Relaxed structures: YPdAuAg

Films of YPdAuAg with (100) faces were cut to different thicknesses. Each has the bulk's composition, and bare surfaces. The in-plane lattice was held at the bulk's, and all atoms relaxed.

The (100) surface of YPdAuAg (I-4m2), 4.2 Å film, relaxed in r2SCAN:
8
Lattice="8.3968 0 0 0 4.2341 0 0 0 15.0773" pbc="T T F"
Au 6.167 0 6.224
Ag 0.294 2.117 6.348
Y 3.953 2.117 6.473
Pd 2.181 0 7.052
Pd 6.379 2.117 8.025
Y 8.151 0 8.604
Ag 4.493 0 8.729
Au 1.969 2.117 8.853

The (100) surface of YPdAuAg (I-4m2), 4.2 Å film, relaxed in PBEsol:
8
Lattice="8.4237 0 0 0 4.1545 0 0 0 15.0773" pbc="T T F"
Au 6.25 0 6.274
Ag 0.248 2.077 6.393
Y 3.976 2.077 6.474
Pd 2.162 0 7.016
Pd 6.373 2.077 8.061
Y 8.188 0 8.603
Ag 4.46 0 8.684
Au 2.038 2.077 8.804

The (100) surface of YPdAuAg (I-4m2), 6.2 Å film, relaxed in r2SCAN:
12
Lattice="8.3968 0 0 0 4.2341 0 0 0 17.1546" pbc="T T F"
Ag 0.025 2.117 6.349
Y 4.178 2.117 6.338
Au 6.252 0 6.485
Pd 2.142 0 6.716
Ag 4.265 0 8.577
Y 8.333 0 8.577
Au 2.153 2.117 8.577
Pd 6.238 2.117 8.577
Pd 2.142 0 10.439
Au 6.252 0 10.67
Ag 0.025 2.117 10.805
Y 4.178 2.117 10.817

The (100) surface of YPdAuAg (I-4m2), 6.2 Å film, relaxed in PBEsol:
12
Lattice="8.4237 0 0 0 4.1545 0 0 0 17.1546" pbc="T T F"
Ag 0.012 2.077 6.391
Y 4.193 2.077 6.363
Au 6.291 0 6.56
Pd 2.14 0 6.734
Ag 4.261 0 8.577
Y 8.385 0 8.577
Au 2.178 2.077 8.577
Pd 6.234 2.077 8.577
Pd 2.14 0 10.42
Au 6.291 0 10.594
Ag 0.012 2.077 10.763
Y 4.193 2.077 10.791

The (100) surface of YPdAuAg (I-4m2), 8.3 Å film, relaxed in r2SCAN:
16
Lattice="8.3968 0 0 0 4.2341 0 0 0 19.2319" pbc="T T F"
Ag 0.018 2.117 6.306
Y 4.185 2.117 6.314
Au 6.222 0 6.468
Pd 2.167 0 6.662
Y 8.366 0 8.495
Ag 4.24 0 8.57
Au 2.12 2.117 8.566
Pd 6.269 2.117 8.579
Pd 2.07 0 10.653
Au 6.318 0 10.666
Ag 0.041 2.117 10.662
Y 4.168 2.117 10.737
Pd 6.366 2.117 12.569
Au 2.024 2.117 12.764
Ag 4.217 0 12.926
Y 8.383 0 12.918

The (100) surface of YPdAuAg (I-4m2), 8.3 Å film, relaxed in PBEsol:
16
Lattice="8.4237 0 0 0 4.1545 0 0 0 19.2319" pbc="T T F"
Ag 0.009 2.077 6.359
Y 4.193 2.077 6.364
Au 6.268 0 6.558
Pd 2.165 0 6.707
Y 8.405 0 8.515
Ag 4.244 0 8.576
Au 2.131 2.077 8.591
Pd 6.28 2.077 8.605
Pd 2.068 0 10.627
Au 6.343 0 10.64
Ag 0.032 2.077 10.656
Y 4.194 2.077 10.717
Pd 6.377 2.077 12.525
Au 2.056 2.077 12.674
Ag 4.221 0 12.873
Y 8.405 0 12.868
